Crystal record: Y5Si2O12 (C2/m)

This crystal was modelled from Y5Ge2O12 (C2/m) by replacing Ge by Si.

How was it computed?
VASP relaxed the cell in r2SCAN, with PBE PAW potentials (O, Si, Y_sv), a 520 eV cutoff, Gaussian smearing of 0.1 eV. A copy was also relaxed with the machine-learned potential SevenNet-0 and BEEF-vdW (VASP).

Computing times, on virtual CPUs of a shared Intel Xeon server
Method | k-points | One run
r2SCAN (VASP) | 6×6×5 | 4.2 min on 12 CPUs
BEEF-vdW (VASP) | 6×6×5 | 2.8 min on 16 CPUs
SevenNet-0 | n/a | under 1 s on 1 CPU
One run is the wall time to compute the 19-atom cell from scratch, at fixed geometry with those k-points, plus any analysis of its bands, orbitals and charges, which differs between methods.

BEEF-vdW is a GGA with nonlocal correlation for dispersion forces, fitted with surface chemistry in mind. The density of states is a broadened average over interpolated bands, and can be 20% or more from the value at the Fermi level itself.

Where are the atoms?
{"space_group": "C2/m (No. 12)", "abc_angstrom": [12.065, 5.585, 7.172], "angles": [90, 107.1, 90], "sites": [["O", "4i", 0.0008, 0, 0.6681], ["O", "4i", 0.5006, 0, 0.3322], ["O", "8j", 0.1537, 0.2497, 0.0786], ["O", "8j", 0.1519, 0.2547, 0.5747], ["Si", "4h", 0, 0.2439, 0.5], ["Y", "2a", 0, 0, 0], ["Y", "4i", 0.3088, 0, 0.1446], ["Y", "4i", 0.306, 0, 0.6623]]}

What does the calculation predict?
Property | r2SCAN | SevenNet-0 | BEEF-vdW
Formation energy (eV/atom) | −3.524 | −3.219 | −3.272
Volume per atom (Å³) | 12.15 | 12.55 | 12.48
Bulk modulus (GPa) | n/a | 159 | n/a
Density of states within 0.4 eV of E_F (states/eV per atom) | 0.52 | n/a | 0.55

It has no band gap in r2SCAN, and the states at the Fermi level are mainly O p.

What is known of its stability?
At 0 K, SevenNet-0 finds no imaginary vibration in a supercell of 76 atoms.